Tetragonal CaCuTeF from first principles

The starting structure is a calculated one from the Alexandria database (agm002149251).

How was it computed?
Structure relaxed by HSE06 in our DFT code. Relaxed separately: r2SCAN (our DFT code), PBEsol+SOC (our DFT code) and the machine-learned potential SevenNet-0.

Computing times, on virtual CPUs of a shared AMD EPYC server
Method | k-points | One run
HSE06 (our DFT code) | 6×6×3 | 63 s on 2 CPUs
r2SCAN (our DFT code) | 6×6×3 | 32 s on 1 CPU
PBEsol+SOC (our DFT code) | 6×6×3 | 60 s on 1 CPU
LAK (VASP) | 6×6×3 | not given
r2SCANh (our DFT code) | 4×4×2 | 85 s on 1 CPU
G0W0@HSE06 (VASP) | 3×3×1 | not given
SevenNet-0 | n/a | under 1 s on 1 CPU
One run is the wall time to compute the 8-atom cell from scratch, at fixed geometry with those k-points, plus any analysis of its bands, orbitals and charges, which differs between methods. Semilocal runs correct the energies, forces and stresses of r2SCANh (our DFT code) for a coarse k-mesh, and a single run's time leaves them out.

Where are the atoms?
The crystal is tetragonal (P4/nmm). Its primitive cell in extended XYZ format, in Å:
8
Lattice="-4.0846 0 0 0 -4.0846 0 0 0 9.1749" pbc="T T T"
F 0 0 4.587
F -2.042 -2.042 4.587
Ca -2.042 0 3.345
Ca 0 -2.042 5.83
Cu 0 0 0
Cu -2.042 -2.042 0
Te -2.042 0 7.465
Te 0 -2.042 1.71

Ca has 4 F at 2.39 Å.

What does the calculation predict?
Property | Method and value
Band gap (eV) | HSE06 gives 2.67, r2SCAN gives 2.22, PBEsol+SOC gives 1.59
Formation energy (eV/atom) | HSE06 gives −2.037, r2SCAN gives −2.052, PBEsol+SOC gives −1.861, SevenNet-0 gives −1.864
Volume per atom (Å³) | HSE06 gives 19.13, r2SCAN gives 18.82, PBEsol+SOC gives 18.24, SevenNet-0 gives 19.28
Bulk modulus (GPa) | PBEsol+SOC gives 64
Harmonic-mean electron mass (m_e) | PBEsol+SOC gives 0.240
Harmonic-mean hole mass (m_e) | PBEsol+SOC gives 0.39
Shear modulus (GPa) | PBEsol+SOC gives 16

In HSE06 the gap is direct. LAK in the program VASP disagrees on the harmonic-mean electron mass, giving 0.583 m_e. QSGW in the program VASP has no result, as its cycles of GW didn't settle.

What is known of its stability?
At 0 K, HSE06 finds no imaginary vibration at the zone centre, though vdW-DF3-opt2 in the program Quantum ESPRESSO finds almost no stiffness against one strain.